Computed properties of Au7Cu2 (P-62m)

The starting structure is a calculated one from the Alexandria database (agm003289100).

Method
r2SCAN: meta-GGA DFT (our DFT code), gave the structure
PBEsol: plane-wave DFT (our DFT code), relaxed for itself
PET-OMAD-S: machine-learned potential, relaxed for itself

Computing times, on virtual CPUs of a shared AMD EPYC server
Method | k-points | One run
r2SCAN (our DFT code) | 5×5×11 | 71 s on 1 CPU
r2SCAN (VASP) | 5×5×11 | not given
PBEsol (our DFT code) | 5×5×11 | 48 s on 1 CPU
r2SCAN+D3(BJ) (our DFT code) | 5×5×11 | 48 s on 1 CPU
HSE06 (our DFT code) | 5×5×10 | 63 s on 8 CPUs
PET-OMAD-S | n/a | under 1 s on 1 CPU
One run is the wall time to compute the 9-atom cell from scratch, at fixed geometry with those k-points, plus any analysis of its bands, orbitals and charges, which differs between methods.

The density of states is a broadened average over interpolated bands, and can be 20% or more from the value at the Fermi level itself. The k-mesh alone can make changes of about 3% in the density of states, so its trend here is hardly resolved.

Structure
The crystal is hexagonal (P-62m). Its primitive cell in extended XYZ format, in Å:
9
Lattice="7.7513 0 0 -3.8757 6.7129 0 0 0 2.842" pbc="T T T"
Cu 3.876 2.238 0
Cu 0 4.475 0
Au 0 0 1.421
Au -2.652 4.593 0
Au 5.303 0 0
Au 1.224 2.12 0
Au -1.431 2.478 1.421
Au 2.862 0 1.421
Au 2.445 4.235 1.421

Properties
Property | r2SCAN | PBEsol | PET-OMAD-S
Formation energy (eV/atom) | 0.011 | 0.014 | 0.012
Volume per atom (Å³) | 16.43 | 15.98 | 15.92
Bulk modulus (GPa) | n/a | 169 | 162
Density of states at E_F (states/eV per atom) | 0.26 | 0.28 | n/a
Highest phonon at Γ (cm⁻¹) | n/a | 176 | 175

It has no band gap in r2SCAN. It has none in HSE06 either.

Stability
At 0 K, PBEsol finds no imaginary vibration at the zone centre.